MgSiAs2 (Cm)

MgSiAs2 was modelled from MgGeN2 (Cm) by replacing Ge by Si, then replacing N by As.

We optimised the atoms and lattice with plane-wave r2SCAN in our DFT code, keeping the symmetry. We then ran the hybrid HSE06 (our DFT code) on the result. For comparison we relaxed it with PBEsol (our DFT code).

Computing times, on virtual CPUs of a shared AMD EPYC server
Method | k-points | One run
r2SCAN (our DFT code) | 12×12×6 | 2.9 min on 2 CPUs
r2SCAN (VASP) | 12×12×6 | not given
PBEsol (our DFT code) | 12×12×6 | 4.3 min on 1 CPU
TPSS (VASP) | 12×12×6 | not given
B3PW91 (VASP) | 7×7×3 | not given
HSE06 (our DFT code) | 11×11×6 | 1.8 min on 16 CPUs
One run is the wall time to compute the 8-atom cell from scratch, at fixed geometry with those k-points, plus any analysis of its bands, orbitals and charges, which differs between methods.

data_MgSiAs2
_symmetry_space_group_name_H-M 'Cm'
_symmetry_Int_Tables_number 8
_cell_length_a 13.24
_cell_length_b 3.947
_cell_length_c 7.267
_cell_angle_alpha 90
_cell_angle_beta 98
_cell_angle_gamma 90
loop_
_atom_site_label
_atom_site_fract_x
_atom_site_fract_y
_atom_site_fract_z
As1 0.2017 0 0.0957
As2 0.4417 0 0.7941
As3 0.6712 0 0.5506
As4 0.9304 0 0.3246
Mg1 0.004 0 0.996
Mg2 0.2482 0 0.7531
Si1 0.4923 0 0.508
Si2 0.7471 0 0.2778

Mg has 4 As at 2.53 to 2.70 Å; Si has 4 As at 2.27 to 2.46 Å.

Property | r2SCAN | HSE06 | PBEsol
Band gap (eV) | 0.37 | 0.72 | 0.02
Formation energy (eV/atom) | −0.368 | n/a | −0.232
Volume per atom (Å³) | 23.51 | n/a | 23.42
Bulk modulus (GPa) | n/a | n/a | 60
Harmonic-mean electron mass (m_e) | 0.288 | 0.279 | n/a
Harmonic-mean hole mass (m_e) | 0.59 | 0.55 | n/a

In r2SCAN the gap is nearly direct; the valence edge is mainly As p. The hybrid B3PW91 in the program VASP disagrees on the band gap, giving 1.13 eV. Local-orbital PBEsol in the program CP2K has no result, as it failed a test of convergence.

A sample of this composition has been made, with a cell that fits I-42d (quoted by Wikipedia (n.d.)).

At 0 K, PBEsol finds no imaginary vibration at the zone centre.